ZnCuRh4O8 (F-43m)

This crystal was derived from ZnRh2O4 (Fd-3m) by replacing 50% of the Zn by Cu in an ordered pattern.

Method
Structure relaxed by PBEsol in the program VASP. Relaxed separately: the machine-learned potential MACE-MPA-0.

Computing times, on virtual CPUs of a shared server
Method | k-points | One run
PBEsol (VASP) | 7×7×7 | 3.1 min on 2 CPUs
r2SCAN+rVV10 (VASP) | 7×7×7 | 7.8 min on 6 CPUs
MACE-MPA-0 | n/a | under 1 s on 1 CPU
One run is the wall time to compute the 14-atom cell from scratch, at fixed geometry with those k-points, plus any analysis of its bands, orbitals and charges, which differs between methods.

The density of states is a broadened average over interpolated bands, and can be 20% or more from the value at the Fermi level itself.

Properties
Property | Method and value
Formation energy (eV/atom) | PBEsol gives −0.887, MACE-MPA-0 gives −0.938
Volume per atom (Å³) | PBEsol gives 10.92, MACE-MPA-0 gives 11.49
Bulk modulus (GPa) | MACE-MPA-0 gives 158
Density of states within 0.4 eV of E_F (states/eV per atom) | PBEsol gives 0.39

It has no band gap in PBEsol. In GPAW, PBEsol gives a formation energy of −0.784 eV/atom.

Stability
At 0 K, MACE-MPA-0 finds no imaginary vibration at the zone centre.

Structure
The crystal is cubic (F-43m). Its primitive cell in POSCAR format:
ZnCuRh4O8
1.0
0 4.2436 4.2436
4.2436 0 4.2436
4.2436 4.2436 0
O Cu Zn Rh
8 1 1 4
Direct
0.387 0.8389 0.387
0.8648 0.8648 0.4056
0.8648 0.8648 0.8648
0.4056 0.8648 0.8648
0.387 0.387 0.387
0.8389 0.387 0.387
0.8648 0.4056 0.8648
0.387 0.387 0.8389
0.25 0.25 0.25
0 0 0
0.6248 0.6248 0.1256
0.6248 0.1256 0.6248
0.1256 0.6248 0.6248
0.6248 0.6248 0.6248